Relaxed structures: ScPb2SbO6

In ScPb2SbO6 at 4 GPa, every Sc atom was replaced by Fe, Ru or Bi. Each began in the structure of ScPb2SbO6, and the atoms and the lattice relaxed at 4 GPa within its symmetry.

ScPb2SbO6 (P4/mmm), at 4 GPa, relaxed in r2SCAN:
{"group": "P4/mmm", "cell": {"a": 5.685, "c": 4.042}, "sites": [["O", "1b", 0, 0, 0.5], ["O", "1d", 0.5, 0.5, 0.5], ["O", "4j", 0.2406, 0.2406, 0], ["Pb", "2e", 0, 0.5, 0.5], ["Sb", "1a", 0, 0, 0], ["Sc", "1c", 0.5, 0.5, 0]]}

FePb2SbO6 (P4/mmm), at 4 GPa, spin-polarized, relaxed in PBE:
{"group": "P4/mmm", "cell": {"a": 5.68, "c": 3.988}, "sites": [["Fe", "1c", 0.5, 0.5, 0], ["O", "1b", 0, 0, 0.5], ["O", "1d", 0.5, 0.5, 0.5], ["O", "4j", 0.2463, 0.2463, 0], ["Pb", "2e", 0, 0.5, 0.5], ["Sb", "1a", 0, 0, 0]]}

FePb2SbO6 (P4/mmm), at 4 GPa, spin-polarized, relaxed in r2SCAN:
{"group": "P4/mmm", "cell": {"a": 5.619, "c": 3.963}, "sites": [["Fe", "1c", 0.5, 0.5, 0], ["O", "1b", 0, 0, 0.5], ["O", "1d", 0.5, 0.5, 0.5], ["O", "4j", 0.245, 0.245, 0], ["Pb", "2e", 0, 0.5, 0.5], ["Sb", "1a", 0, 0, 0]]}

RuPb2SbO6 (P4/mmm), at 4 GPa, relaxed in PBE:
{"group": "P4/mmm", "cell": {"a": 5.782, "c": 3.926}, "sites": [["O", "1b", 0, 0, 0.5], ["O", "1d", 0.5, 0.5, 0.5], ["O", "4j", 0.2453, 0.2453, 0], ["Pb", "2e", 0, 0.5, 0.5], ["Ru", "1c", 0.5, 0.5, 0], ["Sb", "1a", 0, 0, 0]]}

RuPb2SbO6 (P4/mmm), at 4 GPa, relaxed in r2SCAN:
{"group": "P4/mmm", "cell": {"a": 5.696, "c": 3.911}, "sites": [["O", "1b", 0, 0, 0.5], ["O", "1d", 0.5, 0.5, 0.5], ["O", "4j", 0.2424, 0.2424, 0], ["Pb", "2e", 0, 0.5, 0.5], ["Ru", "1c", 0.5, 0.5, 0], ["Sb", "1a", 0, 0, 0]]}

BiPb2SbO6 (P4/mmm), at 4 GPa, relaxed in PBE:
{"group": "P4/mmm", "cell": {"a": 5.983, "c": 4.301}, "sites": [["Bi", "1c", 0.5, 0.5, 0], ["O", "1b", 0, 0, 0.5], ["O", "1d", 0.5, 0.5, 0.5], ["O", "4j", 0.232, 0.232, 0], ["Pb", "2e", 0, 0.5, 0.5], ["Sb", "1a", 0, 0, 0]]}

BiPb2SbO6 (P4/mmm), at 4 GPa, relaxed in r2SCAN:
{"group": "P4/mmm", "cell": {"a": 5.925, "c": 4.258}, "sites": [["Bi", "1c", 0.5, 0.5, 0], ["O", "1b", 0, 0, 0.5], ["O", "1d", 0.5, 0.5, 0.5], ["O", "4j", 0.2307, 0.2307, 0], ["Pb", "2e", 0, 0.5, 0.5], ["Sb", "1a", 0, 0, 0]]}
